Relaxed structures: BaSnO3

In BaSnO3, one Ba atom in 7 was replaced by Rb, Sr or Y. All runs used one cell of 35 atoms, in which the atoms and the lattice relaxed.

Rb substituting for Ba in BaSnO3 (Pm-3m), 1 in 7, relaxed in PBEsol (VASP):
{"group": "R-3", "cell": {"a": 15.449, "c": 7.149}, "sites": [["Ba", "18f", 0.0472, 0.8097, 0.6671], ["O", "9e", 0, 0.5, 0], ["O", "18f", 0.0243, 0.9025, 0.3409], ["O", "18f", 0.0244, 0.4038, 0.3298], ["O", "18f", 0.074, 0.2208, 0.9988], ["Rb", "3a", 0, 0, 0], ["Sn", "3b", 0, 0, 0.5], ["Sn", "18f", 0.0473, 0.8102, 0.1664]]}

Sr substituting for Ba in BaSnO3 (Pm-3m), 1 in 7, relaxed in PBEsol (VASP):
{"group": "R-3", "cell": {"a": 15.4, "c": 7.13}, "sites": [["Ba", "18f", 0.0473, 0.81, 0.6676], ["O", "9e", 0, 0.5, 0], ["O", "18f", 0.0235, 0.4052, 0.3351], ["O", "18f", 0.0235, 0.9056, 0.3306], ["O", "18f", 0.0702, 0.2113, 0.0006], ["Sn", "3b", 0, 0, 0.5], ["Sn", "18f", 0.0475, 0.8099, 0.1663], ["Sr", "3a", 0, 0, 0]]}

Y substituting for Ba in BaSnO3 (Pm-3m), 1 in 7, relaxed in PBEsol (VASP):
35
Lattice="4.1252 -4.1384 -4.1596 -4.1258 -0.0056 -8.3141 0.0034 8.2738 -4.1531" pbc="T T T"
O 0.338 4.411 -14.552
O -2.053 4.141 -12.688
O 0.134 -2.08 -12.452
Sn -0.012 0.001 -12.507
O -0.003 2.066 -12.483
Sn 0.019 4.176 -12.484
O 2.043 4.079 -12.261
Ba -2.073 2.098 -10.485
Ba -2.022 -2.031 -10.399
O 0.181 -0.226 -10.394
Ba 2.052 2.047 -10.408
O -0.065 4.087 -10.382
O -3.992 4.158 -10.402
Ba -2.075 6.226 -10.385
O -2.038 0.179 -8.365
Sn 0.042 -0.038 -8.327
O -0.121 2.051 -8.318
Sn -0.004 4.142 -8.323
O -0.048 6.201 -8.329
O -2.072 3.944 -8.249
O 2.061 4.144 -8.154
O -0.081 -2.047 -8.08
O 2.051 0.054 -8.054
Y -2.03 2.017 -6.842
Ba 2.091 -2.112 -6.255
O -0.317 0.303 -6.23
Ba 1.985 2.043 -6.207
O -0.302 3.884 -6.23
O 2.042 -0.06 -4.225
Sn -0.058 0.024 -4.167
Sn -0.025 4.114 -4.169
O 0.044 6.202 -4.159
Sn 0.004 8.257 -4.163
O 0.042 2.068 -3.999
O -0.003 -0.045 -2.067
